WPtSi (Pnma)

This crystal was built from WPdSi (Pnma; itself made from HfPdSi by substitution) by replacing Pd by Pt.

Method
VASP relaxed the cell in PBE, with PBE PAW potentials (Si, W_sv, Pt), a 450 eV cutoff, Gaussian smearing of 0.1 eV. That geometry also served for r2SCAN (VASP). A copy was also relaxed with the machine-learned potential MACE-MPA-0.

Computing times, on virtual CPUs of a shared server
Method | k-points | One run
PBE (VASP) | 5×8×4 | 6.3 min on 2 CPUs
r2SCAN (VASP) | 5×8×4 | 3.2 min on 6 CPUs
MACE-MPA-0 | n/a | under 1 s on 1 CPU
One run is the wall time to compute the 12-atom cell from scratch, at fixed geometry with those k-points, plus any analysis of its bands, orbitals and charges, which differs between methods.

The density of states is a broadened average over interpolated bands, and can be 20% or more from the value at the Fermi level itself.

Structure
The crystal is orthorhombic (Pnma). Its primitive cell in POSCAR format:
WPtSi
1.0
6.0145 0 0
0 4.0117 0
0 0 7.322
Si Pt W
4 4 4
Direct
0.2482 0.25 0.115
0.7518 0.75 0.885
0.7482 0.25 0.385
0.2518 0.75 0.615
0.8528 0.75 0.5737
0.1472 0.25 0.4263
0.3528 0.75 0.9263
0.6472 0.25 0.0737
0.5274 0.25 0.6706
0.4726 0.75 0.3294
0.0274 0.25 0.8294
0.9726 0.75 0.1706

Properties
Formation energy (eV/atom): PBE gives −0.281, MACE-MPA-0 gives −0.287
Volume per atom (Å³): PBE gives 14.72, MACE-MPA-0 gives 14.45
Bulk modulus (GPa): MACE-MPA-0 gives 249
Density of states within 0.4 eV of E_F (states/eV per atom): PBE gives 0.57, r2SCAN gives 0.52

It has no band gap in PBE, and the states at the Fermi level are mainly W d and Pt d.

Stability
At 0 K, MACE-MPA-0 finds no imaginary vibration in a supercell of 48 atoms.